Relaxed structures: HfTiSi4

Films of HfTiSi4 with (010) faces were cut to different thicknesses. Each has the bulk's composition, and bare surfaces. Indices refer to the conventional cell of the ordered crystal (Amm2). The in-plane lattice was held at the bulk's, and all atoms relaxed.

The (010) surface of HfTiSi4 (Amm2), 3.6 Å film, relaxed in PBEsol (Quantum ESPRESSO):
12
Lattice="3.5971 0 0 0 13.8931 0 0 0 14.7915" pbc="T T F"
Si 0 0.833 6.018
Si 1.799 13.155 5.995
Si 1.799 3.63 6.606
Si 0 10.137 6.721
Hf 0 5.639 6.966
Ti 1.799 8.286 7.104
Ti 1.799 1.339 7.688
Hf 0 12.586 7.825
Si 0 3.19 8.07
Si 1.799 10.577 8.186
Si 1.799 6.208 8.796
Si 0 7.779 8.773

The (010) surface of HfTiSi4 (Amm2), 5.4 Å film, relaxed in PBEsol (Quantum ESPRESSO):
18
Lattice="3.5971 0 0 0 13.8931 0 0 0 16.583" pbc="T T F"
Si 0 1.038 6.372
Si 1.799 13.383 6.43
Si 1.799 3.435 6.547
Hf 0 5.525 6.475
Ti 1.799 8.229 6.606
Si 0 10.128 6.564
Ti 1.799 1.46 8.292
Si 0 3.447 8.292
Si 1.799 6.132 8.292
Si 0 7.831 8.292
Si 1.799 10.269 8.292
Hf 0 12.426 8.292
Si 1.799 3.435 10.036
Ti 1.799 8.229 9.977
Si 0 10.128 10.019
Hf 0 5.525 10.108
Si 0 1.038 10.211
Si 1.799 13.383 10.153

The (010) surface of HfTiSi4 (Amm2), 7.2 Å film, relaxed in PBEsol (Quantum ESPRESSO):
24
Lattice="3.5971 0 0 0 13.8931 0 0 0 18.3745" pbc="T T F"
Si 1.799 13.498 6.211
Si 0 1.14 6.424
Si 0 10.181 6.489
Si 1.799 3.317 6.65
Hf 0 5.423 6.596
Ti 1.799 8.261 6.611
Si 1.799 10.356 8.145
Hf 0 12.528 8.109
Si 0 7.766 8.256
Ti 1.799 1.4 8.435
Si 0 3.368 8.384
Si 1.799 6.122 8.354
Ti 1.799 8.347 9.94
Si 0 10.315 9.991
Si 1.799 13.069 10.02
Si 0 0.819 10.119
Si 1.799 3.409 10.229
Hf 0 5.581 10.265
Si 1.799 10.264 11.725
Ti 1.799 1.314 11.763
Hf 0 12.369 11.778
Si 0 3.234 11.886
Si 0 8.087 11.951
Si 1.799 6.551 12.163
